Relaxed structures: PbCd2S3

The Cd and Pb atoms of PbCd2S3 were arranged in different patterns on the sites that they share. All patterns used one cell of 12 atoms with 6 of these sites, and the atoms and the lattice relaxed.

PbCd2S3 (P1), relaxed in PBEsol (GPAW) (doubtful: the cells may differ in a second way, such as a distortion that only some of them made, so their differences needn't come from the stated change):
12
Lattice="-4.4649 0.0013 -6.8677 -3.302 -0.0007 6.0538 2.2336 5.8934 3.4358" pbc="T T T"
Cd -2.627 1.945 -3.526
S -4.701 1.932 -2.062
Cd -4.278 0.021 -0.5
Pb -2.494 3.929 -0.496
Cd -0.394 0.021 -0.093
S -6.352 0.034 0.964
S -2.468 0.033 1.371
S -4.934 3.929 1.364
S -1.051 3.929 1.771
Cd -2.046 1.944 2.934
S -4.119 1.931 4.398
Pb -1.912 3.928 5.964
